Relaxed structures: TiIr2In

One point defect at a time was put into TiIr2In: In-on-Ti antisite; Ti-on-Ir antisite; N interstitial. The perfect cell has 32 atoms. Its lattice was held, and the atoms relaxed.

A neutral In-on-Ti antisite in TiIr2In (I4/mmm), 32-atom cell, relaxed in r2SCAN:
{"group": "I4/mmm", "cell": {"a": 8.391, "c": 14.255}, "sites": [["In", "2a", 0, 0, 0], ["In", "4d", 0, 0.5, 0.25], ["In", "4e", 0, 0, 0.249], ["In", "8h", 0.2481, 0.2481, 0.5], ["Ir", "16n", 0, 0.2484, 0.3743], ["Ir", "16n", 0, 0.2538, 0.1272], ["Ti", "2b", 0, 0, 0.5], ["Ti", "4c", 0, 0.5, 0], ["Ti", "8f", 0.25, 0.25, 0.25]]}

A neutral In-on-Ti antisite in TiIr2In (I4/mmm), 32-atom cell, relaxed in PBEsol:
{"group": "I4/mmm", "cell": {"a": 8.315, "c": 14.299}, "sites": [["In", "2a", 0, 0, 0], ["In", "4d", 0, 0.5, 0.25], ["In", "4e", 0, 0, 0.2489], ["In", "8h", 0.2479, 0.2479, 0.5], ["Ir", "16n", 0, 0.2483, 0.3743], ["Ir", "16n", 0, 0.2537, 0.1271], ["Ti", "2b", 0, 0, 0.5], ["Ti", "4c", 0, 0.5, 0], ["Ti", "8f", 0.25, 0.25, 0.25]]}

A neutral Ti-on-Ir antisite in TiIr2In (I4/mmm), 32-atom cell, relaxed in r2SCAN:
{"group": "I-4m2", "cell": {"a": 8.391, "c": 14.255}, "sites": [["In", "8i", 0, 0.2466, 0.6236], ["In", "8i", 0, 0.2535, 0.1261], ["Ir", "2a", 0, 0, 0], ["Ir", "2b", 0, 0, 0.5], ["Ir", "2c", 0, 0.5, 0.25], ["Ir", "4e", 0, 0, 0.2501], ["Ir", "4f", 0, 0.5, 0.5049], ["Ir", "8g", 0.2489, 0.2489, 0], ["Ir", "8h", 0.2453, 0.2547, 0.75], ["Ti", "2d", 0, 0.5, 0.75], ["Ti", "8i", 0, 0.2424, 0.8807], ["Ti", "8i", 0, 0.252, 0.3737]]}

A neutral Ti-on-Ir antisite in TiIr2In (I4/mmm), 32-atom cell, relaxed in PBEsol:
{"group": "I-4m2", "cell": {"a": 8.315, "c": 14.299}, "sites": [["In", "8i", 0, 0.2471, 0.6238], ["In", "8i", 0, 0.2533, 0.1259], ["Ir", "2a", 0, 0, 0], ["Ir", "2b", 0, 0, 0.5], ["Ir", "2c", 0, 0.5, 0.25], ["Ir", "4e", 0, 0, 0.2499], ["Ir", "4f", 0, 0.5, 0.5043], ["Ir", "8g", 0.2491, 0.2491, 0], ["Ir", "8h", 0.2454, 0.2546, 0.75], ["Ti", "2d", 0, 0.5, 0.75], ["Ti", "8i", 0, 0.2428, 0.8806], ["Ti", "8i", 0, 0.2518, 0.3738]]}

A neutral N interstitial in TiIr2In (I4/mmm), 32-atom cell, relaxed in r2SCAN:
{"group": "Immm", "cell": {"a": 8.391, "b": 8.391, "c": 14.255}, "sites": [["In", "4e", 0.231, 0.5, 0.5], ["In", "4f", 0.2491, 0.5, 0], ["In", "8l", 0, 0.2564, 0.2511], ["Ir", "4i", 0, 0, 0.1434], ["Ir", "4i", 0, 0, 0.3722], ["Ir", "4j", 0, 0.5, 0.1224], ["Ir", "4j", 0, 0.5, 0.3714], ["Ir", "16o", 0.2493, 0.2498, 0.1256], ["N", "2a", 0, 0, 0], ["Ti", "4g", 0, 0.239, 0], ["Ti", "4h", 0, 0.2408, 0.5], ["Ti", "8m", 0.2496, 0.5, 0.2479]]}

A neutral N interstitial in TiIr2In (I4/mmm), 32-atom cell, relaxed in PBEsol:
{"group": "Immm", "cell": {"a": 8.315, "b": 8.315, "c": 14.299}, "sites": [["In", "4e", 0.2298, 0.5, 0.5], ["In", "4f", 0.2485, 0.5, 0], ["In", "8l", 0, 0.2556, 0.2509], ["Ir", "4i", 0, 0, 0.1418], ["Ir", "4i", 0, 0, 0.3727], ["Ir", "4j", 0, 0.5, 0.1229], ["Ir", "4j", 0, 0.5, 0.3709], ["Ir", "16o", 0.2496, 0.2499, 0.1256], ["N", "2a", 0, 0, 0], ["Ti", "4g", 0, 0.24, 0], ["Ti", "4h", 0, 0.2401, 0.5], ["Ti", "8m", 0.2497, 0.5, 0.2483]]}
